Ca5Mn4CO13 (Pm)

The starting structure is that of Sr5Mn4CO13 (Pm), with Sr replaced by Ca.

VASP relaxed the atoms and the lattice in PBE+U, with PBE PAW potentials (C, O, Ca_pv, Mn_pv), a 520 eV cutoff, Gaussian smearing of 0.05 eV, U = 3.9 eV on Mn d and 3×6×3 k-points along the computed cell's own vectors. r2SCAN was run once at that geometry, with no U, from the same starting spins. The spins are collinear and spin–orbit coupling is left out, so no moment has an orbital part. An atom's moment is the part within a sphere round it, so the atoms' moments needn't add up to the cell's. In a test, such moments on V to Ni lay typically 0.2 to 0.4 μB from measured ordered moments. In a test, a search of spin orders like the one below ended with antiparallel spins for three in four known antiferromagnets, and with parallel ones for seven in eight ferromagnets.

Computing times, on virtual CPUs of a shared Intel Xeon server
Method | k-points | Work | Runs | Total CPU time
PBE+U (VASP) | 3×6×3 | 1 cell of 23 atoms, relaxed | 19 | 8.1 h
r2SCAN (VASP) | 3×6×3 | 1 cell of 23 atoms, fixed geometry | 1 | 61 min
A total includes any relaxation, mostly from another method's geometry, and further runs for band edges, spin states, other properties or references, whose cells and meshes can differ.

The PBE+U formation energy is against the pure elements, each relaxed by the same method but with no U on Mn. It includes the fitted corrections of Wang et al. (2021) that the Materials Project uses: −0.687 eV for each O and −1.668 eV for each Mn. In a test on known compounds, such values lay typically 0.05 eV per atom from measured enthalpies, and over 0.18 in one case of ten. It doesn't show whether the crystal is stable against other compounds.

The crystal is monoclinic, Pm (No. 6), with a = 8.682 Å, b = 3.683 Å, c = 8.845 Å, β = 91.9°. These and the sites are of the conventional cell, and the computed one has 23 atoms.

Element | Site | Position | Spin moment in PBE+U (μB) | Spin moment in r2SCAN (μB)
C | 1b | 0.5128, 1/2, 0.4706 | 0.00 | 0.00
O | 1b | 0.1164, 1/2, 0.2283 | 0.01 | 0.06
O | 1b | 0.8878, 1/2, 0.7984 | 0.02 | 0.06
O | 1b | 0.1905, 1/2, 0.9171 | 0.00 | 0.04
O | 1b | 0.8140, 1/2, 0.1058 | 0.00 | 0.04
O | 1a | 0.3365, 0, 0.1639 | −0.01 | 0.04
O | 1a | 0.6580, 0, 0.8456 | −0.02 | 0.04
O | 1a | 0.1660, 0, 0.6879 | −0.02 | 0.03
O | 1a | 0.8393, 0, 0.3401 | −0.02 | 0.03
O | 1b | 0.4975, 1/2, 0.9991 | 0.00 | 0.04
O | 1b | 0.0030, 1/2, 0.5125 | 0.00 | 0.05
O | 1b | 0.6251, 1/2, 0.5712 | 0.01 | 0.01
O | 1b | 0.3699, 1/2, 0.5095 | 0.01 | 0.01
O | 1b | 0.5445, 1/2, 0.3271 | 0.02 | 0.03
Ca | 1a | 0.0052, 0, 0.0181 | 0.01 | 0.00
Ca | 1a | 0.1827, 0, 0.4164 | 0.01 | 0.01
Ca | 1a | 0.8160, 0, 0.6162 | 0.01 | 0.01
Ca | 1a | 0.3803, 0, 0.8610 | 0.01 | 0.01
Ca | 1a | 0.6199, 0, 0.1698 | 0.00 | 0.00
Mn | 1b | 0.3100, 1/2, 0.1321 | 3.84 | 3.71
Mn | 1b | 0.6945, 1/2, 0.8925 | 3.85 | 3.71
Mn | 1b | 0.1047, 1/2, 0.7137 | 3.85 | 3.71
Mn | 1b | 0.8956, 1/2, 0.3129 | 3.86 | 3.72

Net spin moment of the 23-atom cell: PBE+U gives 16.00 μB, r2SCAN gives 16.00 μB
Formation energy: PBE+U gives −2.605 eV/atom
Volume: PBE+U gives 12.29 Å³ per atom

In PBE+U the state given has parallel spins, and a gap at the computed k-points. Its spins started with sizes of 5 μB on Mn. The crystal was first relaxed from a start with parallel spins, and two other patterns of signs were then tried at that geometry. The first state is the one given. The nearest other had antiparallel spins that cancel, and lay 39 meV per atom of Mn above it. An order that wasn't tried may lie lower. The relaxation kept the symmetry of the atoms and their starting spins. Any distortions of under 0.02 Å were then averaged out.